Trigonal Ba2SbTaO6 from first principles

Ba2SbTaO6 was derived from Ba2BiTaO6 (Amm2; itself made from PbZrO3 by substitution) by relaxing it anew from a structure of space group R-3, then replacing Bi by Sb.

Method
Structure relaxed by PBEsol in the program Quantum ESPRESSO. Also run on that structure: the hybrid HSE03 (VASP). Relaxed separately: the machine-learned potential MACE-MPA-0.

Computing times, on virtual CPUs of a shared server
Method | k-points | One run
PBEsol (Quantum ESPRESSO) | 5×5×5 | 3.1 min on 4 CPUs
r2SCAN (VASP) | 5×5×5 | not given
HSE03 (VASP) | 3×3×3 | not given
MACE-MPA-0 | n/a | under 1 s on 1 CPU
One run is the wall time to compute the 10-atom cell from scratch, at fixed geometry with those k-points, plus any analysis of its bands, orbitals and charges, which differs between methods.

A machine-learned potential finds that this structure, once disturbed, distorts and gains at least 29 meV per atom. The HSE03 k-mesh misses a band edge, which was reached by a step of 0.46 eV along the PBEsol bands.

Structure
The crystal is trigonal (R-3). Its primitive cell in extended XYZ format, in Å:
10
Lattice="3.0057 1.7353 4.8341 -3.0057 1.7353 4.8341 0 -3.4707 4.8341" pbc="T T T"
O 1.533 0.547 6.109
O -0.293 -1.601 6.109
O -1.24 1.054 6.109
O -1.533 -0.547 8.394
O 1.24 -1.054 8.394
O 0.293 1.601 8.394
Ba 0 0 10.867
Ba 0 0 3.635
Ta 0 0 7.251
Sb 0 0 0

Properties
Property | Method and value
Band gap (eV) | PBEsol gives 1.75, HSE03 gives 2.47
Formation energy (eV/atom) | PBEsol gives −2.591, MACE-MPA-0 gives −2.665
Volume per atom (Å³) | PBEsol gives 15.13, MACE-MPA-0 gives 15.84
Harmonic-mean electron mass (m_e) | PBEsol gives 0.459
Highest TO phonon at Γ (cm⁻¹) | MACE-MPA-0 gives 724

In PBEsol the gap is nearly direct; the valence edge is mainly O p and Sb s; the conduction edge is mainly Ta d and Sb p.

Stability
At 0 K, PBEsol in the program VASP finds it unstable against strain.